Relaxed structures: WMoSTe3

One point defect at a time was put into WMoSTe3: S vacancy (next to 2 Mo and 1 W); Mo vacancy (8-fold site). The perfect cell has 24 atoms. Its lattice was held, and the atoms relaxed.

WMoSTe3 (Pm), relaxed in r2SCAN+rVV10:
{"group": "Pm", "cell": {"a": 6.276, "b": 3.37, "c": 13.899, "beta": 90.06}, "sites": [["Mo", "1b", 0.6611, 0.5, 0.9991], ["Mo", "1b", 0.9829, 0.5, 0.4846], ["S", "1a", 0.0826, 0, 0.3704], ["S", "1b", 0.2397, 0.5, 0.6142], ["Te", "1a", 0.4095, 0, 0.8836], ["Te", "1a", 0.7253, 0, 0.602], ["Te", "1a", 0.7644, 0, 0.1421], ["Te", "1b", 0.2724, 0.5, 0.1016], ["Te", "1b", 0.5863, 0.5, 0.383], ["Te", "1b", 0.922, 0.5, 0.8428], ["W", "1a", 0.0227, 0, 0.9863], ["W", "1a", 0.3311, 0, 0.4998]]}

A neutral S vacancy (next to 2 Mo and 1 W) in WMoSTe3 (Pm), 24-atom cell, relaxed in r2SCAN+rVV10:
23
Lattice="0 -6.7391 0 -6.2764 -3.3696 0.0039 0.0072 -3.3696 -13.8994" pbc="T T T"
W -0.172 -10.109 -13.717
W -0.171 -6.739 -13.719
Te -2.602 -10.109 -12.294
Te -2.6 -6.739 -12.292
Te -5.812 -11.793 -11.721
Te -5.812 -8.424 -11.721
S -1.474 -8.421 -8.527
S -1.474 -5.057 -8.527
Te -4.59 -6.739 -8.355
Te -4.533 -10.109 -8.335
W -1.995 -6.739 -6.922
W -2.028 -3.37 -6.923
Mo -6.121 -8.419 -6.747
Mo -6.121 -5.059 -6.747
Te -3.614 -8.419 -5.301
Te -3.614 -5.059 -5.301
S -0.447 -3.37 -5.146
Te -4.831 -6.739 -1.981
Te -4.849 -3.37 -1.992
Te -1.746 -5.053 -1.42
Te -1.746 -1.686 -1.42
Mo -4.186 -8.427 0.001
Mo -4.186 -5.051 0.001

A neutral S vacancy (next to 2 Mo and 1 W) in WMoSTe3 (Pm), 24-atom cell, relaxed in rVV10:
23
Lattice="0 -6.8388 0 -6.3785 -3.4194 0.0056 0.0112 -3.4194 -13.8592" pbc="T T T"
W -0.184 -10.258 -13.668
W -0.183 -6.839 -13.671
Te -2.658 -10.258 -12.222
Te -2.655 -6.839 -12.219
Te -5.915 -11.968 -11.635
Te -5.915 -8.549 -11.635
S -1.484 -8.546 -8.532
S -1.484 -5.131 -8.532
Te -4.642 -6.839 -8.365
Te -4.585 -10.258 -8.342
W -1.989 -6.839 -6.902
W -2.039 -3.419 -6.905
Mo -6.201 -8.538 -6.729
Mo -6.201 -5.14 -6.729
Te -3.654 -8.543 -5.255
Te -3.654 -5.135 -5.255
S -0.438 -3.419 -5.106
Te -4.929 -6.839 -2.012
Te -4.951 -3.419 -2.027
Te -1.79 -5.128 -1.445
Te -1.79 -1.711 -1.445
Mo -4.275 -8.553 0.003
Mo -4.275 -5.124 0.003

A neutral Mo vacancy (8-fold site) in WMoSTe3 (Pm), 24-atom cell, relaxed in r2SCAN+rVV10:
23
Lattice="0 -6.7391 0 -6.2764 -3.3696 0.0039 0.0072 -3.3696 -13.8994" pbc="T T T"
Mo -4.051 -8.424 -13.866
Te -2.591 -10.199 -12.272
Te -2.591 -6.649 -12.272
Te -6.216 -11.793 -12.022
Te -5.688 -8.424 -11.746
S -1.501 -8.424 -8.451
S -1.498 -5.054 -8.462
Te -4.535 -10.118 -8.308
Te -4.535 -6.73 -8.308
W -2.067 -6.733 -6.862
W -2.067 -3.376 -6.862
Mo -6.152 -8.424 -6.666
Mo -6.159 -5.054 -6.652
Te -3.682 -8.424 -5.256
Te -3.682 -5.054 -5.222
S -0.483 -6.736 -5.072
S -0.483 -3.373 -5.072
Te -1.561 -1.685 -1.917
Te -4.636 -6.902 -1.784
Te -4.636 -3.206 -1.784
Te -1.635 -5.054 -1.463
W -0.314 -3.026 -0.013
W -0.314 -0.343 -0.013

A neutral Mo vacancy (8-fold site) in WMoSTe3 (Pm), 24-atom cell, relaxed in rVV10:
23
Lattice="0 -6.8388 0 -6.3785 -3.4194 0.0056 0.0112 -3.4194 -13.8592" pbc="T T T"
W -0.317 -6.488 -13.853
W -0.317 -3.77 -13.853
Mo -4.132 -8.549 -13.806
Te -2.645 -10.344 -12.176
Te -2.645 -6.754 -12.176
Te -6.244 -11.968 -11.955
Te -5.785 -8.549 -11.643
S -1.518 -8.549 -8.467
S -1.516 -5.129 -8.481
Te -4.599 -10.27 -8.331
Te -4.599 -6.827 -8.331
W -2.088 -6.831 -6.858
W -2.088 -3.427 -6.858
Mo -6.247 -8.549 -6.659
Mo -6.255 -5.129 -6.64
Te -3.739 -8.549 -5.231
Te -3.738 -5.129 -5.186
S -0.482 -6.835 -5.044
S -0.482 -3.423 -5.044
Te -1.597 -1.71 -1.939
Te -4.729 -6.991 -1.803
Te -4.729 -3.267 -1.803
Te -1.679 -5.129 -1.472
